Trigonal Rb2BaSnI6 from first principles

Rb2BaSnI6 was derived from K2BaSnI6 (R3) by replacing K by Rb.

Structure relaxed by r2SCAN in our DFT code. Also run on that structure: SG4 (VASP). Relaxed separately: the hybrid HSE06 (our DFT code) and PBEsol (our DFT code).

Computing times, on virtual CPUs of a shared AMD EPYC server
Method | k-points | One run
r2SCAN (our DFT code) | 4×4×4 | 2.2 min on 1 CPU
PBEsol (our DFT code) | 4×4×4 | 73 s on 1 CPU
SG4 (VASP) | 4×4×4 | not given
r2SCAN+SOC (our DFT code) | 4×4×4 | 76 s on 4 CPUs
HSE06 (our DFT code) | 2×2×2 | 38 s on 2 CPUs
One run is the wall time to compute the 10-atom cell from scratch, at fixed geometry with those k-points, plus any analysis of its bands, orbitals and charges, which differs between methods. Semilocal runs correct the energies, forces and stresses of HSE06 (our DFT code) for a coarse k-mesh, and a single run's time leaves them out.

Spin-orbit coupling is left out of the properties listed below, though the crystal holds I. The formation energy's elemental references include the I2 molecule. SG4 is a GGA for solids, built on the semiclassical atom's expansion to fourth order. SG4 typically makes a semiconductor's gap 1.2 eV too narrow. The HSE06 k-mesh is coarse, which can put its gap about 0.05 eV off.

data_Rb2BaSnI6
_symmetry_space_group_name_H-M 'R3'
_symmetry_Int_Tables_number 146
_cell_length_a 8.923
_cell_length_b 8.923
_cell_length_c 22.32
_cell_angle_alpha 90
_cell_angle_beta 90
_cell_angle_gamma 120
loop_
_atom_site_label
_atom_site_fract_x
_atom_site_fract_y
_atom_site_fract_z
Rb1 0 0 0.99
Rb2 0 0 0.4874
Sn1 0 0 0.701
I1 0.3333 0.0639 0.109
I2 0.2864 0.3626 0.2807
Ba1 0 0 0.2037

Rb has 6 I at 3.66 to 3.81 Å; Ba has 6 I at 3.42 to 3.46 Å; Sn has 6 I at 3.19 to 3.20 Å.

Property | Method and value
Band gap (eV) | r2SCAN gives 3.17, HSE06 gives 3.56, PBEsol gives 2.79, SG4 gives 2.82
Formation energy (eV/atom) | r2SCAN gives −1.591, HSE06 gives −1.485, PBEsol gives −1.449
Volume per atom (Å³) | r2SCAN gives 51.31, HSE06 gives 51.70, PBEsol gives 48.97
Mean static permittivity | r2SCAN gives 10.0, PBEsol gives 9.6
Bulk modulus (GPa) | HSE06 gives 13, PBEsol gives 14
Harmonic-mean electron mass (m_e) | r2SCAN gives 0.738, HSE06 gives 0.675, PBEsol gives 0.695, SG4 gives 0.679

In r2SCAN the gap is nearly direct; the valence edge is mainly I p and Sn s.

At 0 K, r2SCAN finds no imaginary vibration at the zone centre.